Crystal record: VAl3O6 (Pc)

The starting structure is that of CrAl3O6 (Pc), with Cr replaced by V.

Method
VASP relaxed the atoms and the lattice in PBE+U, with PBE PAW potentials (O, Al, V_pv), a 520 eV cutoff, Gaussian smearing of 0.05 eV, U = 3.25 eV on V d and 4×5×3 k-points along the computed cell's own vectors. r2SCAN was run once at that geometry, with no U, from the same starting spins. The spins are collinear and spin–orbit coupling is left out, so no moment has an orbital part. An atom's moment is the part within a sphere round it, so the atoms' moments needn't add up to the cell's. In a test, such moments on V to Ni lay typically 0.2 to 0.4 μB from measured ordered moments. In a test, a search of spin orders like the one below ended with antiparallel spins for three in four known antiferromagnets, and with parallel ones for seven in eight ferromagnets.

Computing times, on virtual CPUs of a shared server
Method | k-points | Work | Runs | Total CPU time
PBE+U (VASP) | 4×5×3 | 1 cell of 20 atoms, relaxed | 3 | 33 min
r2SCAN (VASP) | 4×5×3 | 1 cell of 20 atoms, fixed geometry | 1 | 19 min
A total includes any relaxation, mostly from another method's geometry, and further runs for band edges, spin states, other properties or references, whose cells and meshes can differ.

The PBE+U formation energy is against the pure elements, each relaxed by the same method but with no U on V. It includes the fitted corrections of Wang et al. (2021) that the Materials Project uses: −0.687 eV for each O and −1.700 eV for each V. In a test on known compounds, such values lay typically 0.05 eV per atom from measured enthalpies, and over 0.18 in one case of ten. It doesn't show whether the crystal is stable against other compounds.

Results
Property | Method and value
Net spin moment of the 20-atom cell | PBE+U gives 4.00 μB, r2SCAN gives 4.00 μB
Formation energy | PBE+U gives −3.175 eV/atom
Volume | PBE+U gives 9.26 Å³ per atom

In PBE+U the state given has parallel spins, and a gap at the computed k-points. Its spins started with sizes of 3 μB on V. The crystal was first relaxed from a start with parallel spins, and one other pattern of signs was then tried at that geometry. The first state is the one given. The other had antiparallel spins that cancel, and lay 9 meV per atom of V above it. So small a difference leaves the true order open. The relaxation kept the symmetry of the atoms and their starting spins. Any distortions of under 0.02 Å were then averaged out.

Structure
The crystal is monoclinic (Pc). Its 20-atom cell in fractional coordinates:
a, b, c = 5.271, 4.906, 7.199 Å; α, β, γ = 90°, 95.56°, 90°
O 0.6432 0.6673 0.8956
O 0.8537 0.8693 0.5951
O 0.1516 0.8393 0.904
O 0.3346 0.6546 0.5949
O 0.4988 0.1888 0.7553
O 0.0136 0.2979 0.7591
O 0.4988 0.8112 0.2553
O 0.6432 0.3327 0.3956
O 0.8537 0.1307 0.0951
O 0.1516 0.1607 0.404
O 0.0136 0.7021 0.2591
O 0.3346 0.3454 0.0949
Al 0.2928 0.5005 0.8537
Al 0.7996 0.0018 0.85
Al 0.2058 0.0024 0.6475
Al 0.2928 0.4995 0.3537
Al 0.7996 0.9982 0.35
Al 0.2058 0.9976 0.1475
V 0.7064 0.5018 0.6448
V 0.7064 0.4982 0.1448

Spin moments in μB, in the same order of atoms:
PBE+U: −0.01 0.00 0.00 0.00 0.00 0.00 0.00 −0.01 0.00 0.00 0.00 0.00 0.00 0.00 0.00 0.00 0.00 0.00 1.90 1.90
r2SCAN: −0.01 0.00 0.00 0.00 0.00 0.00 0.00 −0.01 0.00 0.00 0.00 0.00 0.00 0.00 0.00 0.00 0.00 0.00 1.85 1.85